Trigonal LaPd2O6 from first principles

This crystal was derived from LaPt2O6 (P-31m) by replacing Pt by Pd.

Structure relaxed by r2SCAN in our DFT code. Relaxed separately: the hybrid HSE06 (our DFT code), PBEsol (our DFT code) and the machine-learned potential SevenNet-l3i5.

Computing times, on virtual CPUs of a shared AMD EPYC server
Method | k-points | One run
r2SCAN (our DFT code) | 7×7×6 | 39 s on 1 CPU
PBEsol (our DFT code) | 7×7×6 | 21 s on 1 CPU
OFR2 (VASP) | 7×7×6 | not given
LAK (VASP) | 7×7×6 | not given
HSE06 (our DFT code) | 7×7×6 | 48 s on 4 CPUs
SevenNet-l3i5 | n/a | under 1 s on 1 CPU
One run is the wall time to compute the 9-atom cell from scratch, at fixed geometry with those k-points, plus any analysis of its bands, orbitals and charges, which differs between methods.

HSE06 tends to make a metal's bands too wide and its moments too large, so a GGA is often nearer to measurement. The density of states is a broadened average over interpolated bands, and can be 20% or more from the value at the Fermi level itself.

The crystal is trigonal, P-31m (No. 162), with a = 5.172 Å, c = 5.192 Å. Its sites are O 6k (0, 0.3674, 0.289); La 1a (0, 0, 0); Pd 2d (1/3, 2/3, 1/2).

Property | Method and value
Formation energy (eV/atom) | r2SCAN gives −1.323, HSE06 gives −1.072, PBEsol gives −1.261, SevenNet-l3i5 gives −1.216
Volume per atom (Å³) | r2SCAN gives 13.37, HSE06 gives 13.17, PBEsol gives 13.16, SevenNet-l3i5 gives 13.83
Bulk modulus (GPa) | PBEsol gives 141, SevenNet-l3i5 gives 138
Density of states at E_F (states/eV per atom) | r2SCAN gives 0.85, HSE06 gives 0.57, PBEsol gives 0.89
Shear modulus (GPa) | PBEsol gives 41, SevenNet-l3i5 gives 40
Debye temperature from elasticity (K) | PBEsol gives 364, SevenNet-l3i5 gives 363
Highest phonon at Γ (cm⁻¹) | HSE06 gives 677, PBEsol gives 643, SevenNet-l3i5 gives 639

It has no band gap in r2SCAN, and the states at the Fermi level are mainly O p and Pd d. It has none in HSE06 either.

At 0 K, r2SCAN finds no imaginary vibration in a supercell of 72 atoms, though HSE06 finds it unstable, with imaginary vibration at the zone centre (down to 202i cm⁻¹).